Trigonal Mg3Cd4S2Se5 from first principles

Mg3Cd4S2Se5 was built from Mg3Zn4S2Se5 (R3m; itself made from ZnSe by substitution) by replacing Zn by Cd.

PBE: plane-wave DFT (VASP), gave the structure
PET-OMAD-S: machine-learned potential, relaxed for itself

Computing times, on virtual CPUs of a shared server
Method | k-points | One run
PBE (VASP) | 7×7×7 | 3.2 min on 6 CPUs
PET-OMAD-S | n/a | under 1 s on 1 CPU
One run is the wall time to compute the 14-atom cell from scratch, at fixed geometry with those k-points, plus any analysis of its bands, orbitals and charges, which differs between methods.

The formation energy's elemental references include the S8 molecule.

The crystal is trigonal (R3m). Its primitive cell in POSCAR format:
Mg3Cd4S2Se5
1.0
3.6931 0 2.1322
0 0 4.2644
-1.231 -24.395 -2.1322
Mg S Cd Se
3 2 4 5
Direct
0.2826 0.2826 0.8477
0.569 0.569 0.707
0.8593 0.8593 0.578
0.893 0.893 0.679
0.4668 0.4668 0.4003
0.9982 0.9982 0.9947
0.1446 0.1446 0.4337
0.4317 0.4317 0.295
0.7149 0.7149 0.1447
0.318 0.318 0.954
0.6044 0.6044 0.8133
0.1813 0.1813 0.5438
0.7515 0.7515 0.2545
0.0348 0.0348 0.1043

At 0 K, PET-OMAD-S finds no imaginary vibration in a supercell of 56 atoms.

Property | PBE | PET-OMAD-S
Band gap (eV) | 0.89 | n/a
Formation energy (eV/atom) | −0.905 | −0.873
Volume per atom (Å³) | 27.44 | 26.26
Bulk modulus (GPa) | n/a | 51
Harmonic-mean electron mass (m_e) | 0.135 | n/a
Harmonic-mean hole mass (m_e) | 0.35 | n/a

In PBE the gap is direct; the valence edge is mainly Se p.